Relaxed structures: Mo3Pt

In Mo3Pt, one Pt atom in 8 was replaced by Co, Ni or Au. All runs used one cell of 32 atoms, in which the atoms and the lattice relaxed.

Mo3Pt (Pm-3n), relaxed in HSE12s:
{"group": "Pm-3n", "cell": {"a": 4.948}, "sites": [["Mo", "6d", 0, 0.25, 0.5], ["Pt", "2a", 0, 0, 0]]}

Co substituting for Pt in Mo3Pt (Pm-3n), 1 in 8, spin-polarized, relaxed in r2SCAN:
{"group": "Im-3", "cell": {"a": 9.947}, "sites": [["Co", "2a", 0, 0, 0], ["Mo", "24g", 0, 0.1232, 0.2457], ["Mo", "24g", 0, 0.3751, 0.2503], ["Pt", "6b", 0, 0, 0.5], ["Pt", "8c", 0.25, 0.25, 0.25]]}

Co substituting for Pt in Mo3Pt (Pm-3n), 1 in 8, spin-polarized, relaxed in PBEsol:
{"group": "Im-3", "cell": {"a": 9.883}, "sites": [["Co", "2a", 0, 0, 0], ["Mo", "24g", 0, 0.1232, 0.2451], ["Mo", "24g", 0, 0.3748, 0.2502], ["Pt", "6b", 0, 0, 0.5], ["Pt", "8c", 0.25, 0.25, 0.25]]}

Co substituting for Pt in Mo3Pt (Pm-3n), 1 in 8, spin-polarized, relaxed in r2SCAN+rVV10:
{"group": "Im-3", "cell": {"a": 9.921}, "sites": [["Co", "2a", 0, 0, 0], ["Mo", "24g", 0, 0.1232, 0.2458], ["Mo", "24g", 0, 0.3751, 0.2503], ["Pt", "6b", 0, 0, 0.5], ["Pt", "8c", 0.25, 0.25, 0.25]]}

Co substituting for Pt in Mo3Pt (Pm-3n), 1 in 8, spin-polarized, relaxed in HSE06 (doubtful):
{"group": "Im-3", "cell": {"a": 9.901}, "sites": [["Co", "2a", 0, 0, 0], ["Mo", "24g", 0, 0.1233, 0.2467], ["Mo", "24g", 0, 0.3755, 0.2502], ["Pt", "6b", 0, 0, 0.5], ["Pt", "8c", 0.25, 0.25, 0.25]]}

Co substituting for Pt in Mo3Pt (Pm-3n), 1 in 8, spin-polarized, relaxed in HSE12s:
{"group": "Im-3", "cell": {"a": 9.883}, "sites": [["Co", "2a", 0, 0, 0], ["Mo", "24g", 0, 0.1238, 0.2474], ["Mo", "24g", 0, 0.3755, 0.2504], ["Pt", "6b", 0, 0, 0.5], ["Pt", "8c", 0.25, 0.25, 0.25]]}

Ni substituting for Pt in Mo3Pt (Pm-3n), 1 in 8, relaxed in r2SCAN:
{"group": "Im-3", "cell": {"a": 9.94}, "sites": [["Mo", "24g", 0, 0.123, 0.2446], ["Mo", "24g", 0, 0.3753, 0.2503], ["Ni", "2a", 0, 0, 0], ["Pt", "6b", 0, 0, 0.5], ["Pt", "8c", 0.25, 0.25, 0.25]]}

Ni substituting for Pt in Mo3Pt (Pm-3n), 1 in 8, relaxed in PBEsol:
{"group": "Im-3", "cell": {"a": 9.883}, "sites": [["Mo", "24g", 0, 0.1234, 0.245], ["Mo", "24g", 0, 0.3749, 0.2502], ["Ni", "2a", 0, 0, 0], ["Pt", "6b", 0, 0, 0.5], ["Pt", "8c", 0.25, 0.25, 0.25]]}

Ni substituting for Pt in Mo3Pt (Pm-3n), 1 in 8, relaxed in r2SCAN+rVV10:
{"group": "Im-3", "cell": {"a": 9.914}, "sites": [["Mo", "24g", 0, 0.1231, 0.2447], ["Mo", "24g", 0, 0.3752, 0.2503], ["Ni", "2a", 0, 0, 0], ["Pt", "6b", 0, 0, 0.5], ["Pt", "8c", 0.25, 0.25, 0.25]]}

Ni substituting for Pt in Mo3Pt (Pm-3n), 1 in 8, relaxed in HSE06:
{"group": "Im-3", "cell": {"a": 9.888}, "sites": [["Mo", "24g", 0, 0.1224, 0.2446], ["Mo", "24g", 0, 0.3756, 0.2503], ["Ni", "2a", 0, 0, 0], ["Pt", "6b", 0, 0, 0.5], ["Pt", "8c", 0.25, 0.25, 0.25]]}

Ni substituting for Pt in Mo3Pt (Pm-3n), 1 in 8, relaxed in HSE12s:
{"group": "Im-3", "cell": {"a": 9.868}, "sites": [["Mo", "24g", 0, 0.1222, 0.2444], ["Mo", "24g", 0, 0.3759, 0.2504], ["Ni", "2a", 0, 0, 0], ["Pt", "6b", 0, 0, 0.5], ["Pt", "8c", 0.25, 0.25, 0.25]]}

Au substituting for Pt in Mo3Pt (Pm-3n), 1 in 8, relaxed in r2SCAN:
{"group": "Im-3", "cell": {"a": 9.979}, "sites": [["Au", "2a", 0, 0, 0], ["Mo", "24g", 0, 0.1256, 0.2515], ["Mo", "24g", 0, 0.3751, 0.2502], ["Pt", "6b", 0, 0, 0.5], ["Pt", "8c", 0.25, 0.25, 0.25]]}

Au substituting for Pt in Mo3Pt (Pm-3n), 1 in 8, relaxed in PBEsol:
{"group": "Im-3", "cell": {"a": 9.922}, "sites": [["Au", "2a", 0, 0, 0], ["Mo", "24g", 0, 0.1255, 0.2516], ["Mo", "24g", 0, 0.3751, 0.2502], ["Pt", "6b", 0, 0, 0.5], ["Pt", "8c", 0.25, 0.25, 0.25]]}

Au substituting for Pt in Mo3Pt (Pm-3n), 1 in 8, relaxed in r2SCAN+rVV10:
{"group": "Im-3", "cell": {"a": 9.953}, "sites": [["Au", "2a", 0, 0, 0], ["Mo", "24g", 0, 0.1255, 0.2514], ["Mo", "24g", 0, 0.3752, 0.2502], ["Pt", "6b", 0, 0, 0.5], ["Pt", "8c", 0.25, 0.25, 0.25]]}

Au substituting for Pt in Mo3Pt (Pm-3n), 1 in 8, relaxed in HSE06:
{"group": "Im-3", "cell": {"a": 9.926}, "sites": [["Au", "2a", 0, 0, 0], ["Mo", "24g", 0, 0.1256, 0.2515], ["Mo", "24g", 0, 0.3752, 0.2502], ["Pt", "6b", 0, 0, 0.5], ["Pt", "8c", 0.25, 0.25, 0.25]]}

Au substituting for Pt in Mo3Pt (Pm-3n), 1 in 8, relaxed in HSE12s:
{"group": "Im-3", "cell": {"a": 9.907}, "sites": [["Au", "2a", 0, 0, 0], ["Mo", "24g", 0, 0.126, 0.2514], ["Mo", "24g", 0, 0.3749, 0.2502], ["Pt", "6b", 0, 0, 0.5], ["Pt", "8c", 0.25, 0.25, 0.25]]}
